Pb3SnS2Se2 (Pmmm)

The starting structure is that of PbSe (Fm-3m), with 1/4 of the Pb replaced by Sn and 1/2 of the Se replaced by S in one ordered arrangement.

VASP relaxed the cell in PBE, with PBE PAW potentials (S, Se, Sn_d, Pb_d), a 450 eV cutoff, Gaussian smearing of 0.02 eV. That geometry also served for the hybrid HSEsol (our DFT code). A copy was also relaxed with the machine-learned potential PET-OMAD-S and r2SCAN (our DFT code).

Computing times, on virtual CPUs of a shared Intel Xeon (Granite Rapids) server
Method | k-points | One run
PBE (VASP) | 7×5×3 | not given
r2SCAN (our DFT code) | 7×5×3 | 34 s on 1 CPU
HSEsol (our DFT code) | 4×3×2 | 2.3 min on 2 CPUs
PET-OMAD-S | n/a | under 1 s on 1 CPU
One run is the wall time to compute the 8-atom cell from scratch, at fixed geometry with those k-points, plus any analysis of its bands, orbitals and charges, which differs between methods.

A machine-learned potential finds that this structure, once disturbed, distorts and gains at least 7 meV per atom. Spin-orbit coupling is left out of the properties listed below, though the crystal holds Pb. The formation energy's elemental references include the S8 molecule.

data_Pb3SnS2Se2
_symmetry_space_group_name_H-M 'Pmmm'
_symmetry_Int_Tables_number 47
_cell_length_a 4.304
_cell_length_b 6.071
_cell_length_c 8.612
_cell_angle_alpha 90
_cell_angle_beta 90
_cell_angle_gamma 90
loop_
_atom_site_label
_atom_site_fract_x
_atom_site_fract_y
_atom_site_fract_z
S1 0.5 0 0.2561
Se1 0 0.5 0
Se2 0 0.5 0.5
Sn1 0 0 0.5
Pb1 0 0 0
Pb2 0.5 0.5 0.2512

Sn has 4 S at 3.01 and 2 Se at 3.04 Å.

Property | PBE | HSEsol | PET-OMAD-S | r2SCAN
Band gap (eV) | 0.00 | 0.24 | n/a | n/a
Formation energy (eV/atom) | −0.505 | n/a | −0.503 | −0.599
Volume per atom (Å³) | 28.13 | n/a | 26.59 | 27.61
Bulk modulus (GPa) | 50 | n/a | 52 | n/a
Shear modulus (GPa) | 29 | n/a | 24 | n/a
Debye temperature from elasticity (K) | 219 | n/a | 200 | n/a

It has no band gap in PBE.

The polar vibrations of monochalcogenides of Ge, Sn or Pb are sensitive to the pseudopotential, the basis and, with a narrow gap or none, the k-mesh. Under one functional, two programs can differ on them by tens of cm⁻¹, and even on whether the cell is stable, so a difference between methods needn't come from the functional. At 0 K, PBE finds it unstable, with imaginary vibration at the zone centre (down to 82i cm⁻¹).